Y3MnAl3Sn2 (P-62m)

Y3MnAl3Sn2 was derived from Y3MnAl3Ge2 (P-62m) by replacing Ge by Si, then replacing Si by Sn.

r2SCAN: meta-GGA DFT (VASP), gave the structure
PBEsol: plane-wave DFT (VASP), relaxed for itself
MACE-MPA-0: machine-learned potential, relaxed for itself
MS2: meta-GGA DFT (VASP), at the r2SCAN geometry

Computing times, on virtual CPUs of a shared Intel Xeon server
Method | k-points | One run
r2SCAN (VASP) | 6×6×8 | not given
PBEsol (VASP) | 6×6×8 | not given
MS2 (VASP) | 6×6×8 | not given
MACE-MPA-0 | n/a | under 1 s on 1 CPU
PBEsol+DMFT (w2dynamics) | 8×6×6 | 7.9 min on 8 CPUs
One run is the wall time to compute the 9-atom cell from scratch, at fixed geometry with those k-points, plus any analysis of its bands, orbitals and charges, which differs between methods. DMFT's k-points and times are for primitive cells, which can have fewer atoms, and one run covers its bands and all the iterations of its loop.

r2SCAN tends to overstate a metal's moments. The formation energy's elemental references include antiferromagnetic fcc Mn. The density of states is a broadened average over interpolated bands, and can be 20% or more from the value at the Fermi level itself. The spins were started parallel, and another order may lie lower.

Property | r2SCAN | PBEsol | MACE-MPA-0 | MS2
Formation energy (eV/atom) | −0.593 | −0.559 | −0.524 | n/a
Spin moment per atom (μB) | 0.32 | 0.19 | n/a | 0.25
Volume per atom (Å³) | 22.01 | 21.11 | 22.12 | n/a
Bulk modulus (GPa) | n/a | n/a | 75 | n/a
Density of states at E_F (states/eV per atom) | 0.50 | 0.64 | n/a | 0.56

It has no band gap in r2SCAN, and the states at the Fermi level are mainly Y d and Mn d. Dynamical mean-field theory (PBEsol+DMFT in w2dynamics; U = 6 eV and J = 0.76 eV on Mn d) describes the paramagnet at 600 K. Such results depend on U and J. The paramagnet is a metal whose carriers scatter strongly off the large moments of Mn, so no mass enhancement is given. It has unscreened d moments of up to 2.5 μB.

At 0 K, MACE-MPA-0 finds no imaginary vibration in a supercell of 18 atoms.

data_Y3MnAl3Sn2
_symmetry_space_group_name_H-M 'P-62m'
_symmetry_Int_Tables_number 189
_cell_length_a 7.235
_cell_length_b 7.235
_cell_length_c 4.37
_cell_angle_alpha 90
_cell_angle_beta 90
_cell_angle_gamma 120
loop_
_atom_site_label
_atom_site_fract_x
_atom_site_fract_y
_atom_site_fract_z
Al1 0 0.7773 0.5
Mn1 0 0 0
Sn1 0.3333 0.6667 0.5
Y1 0 0.402 0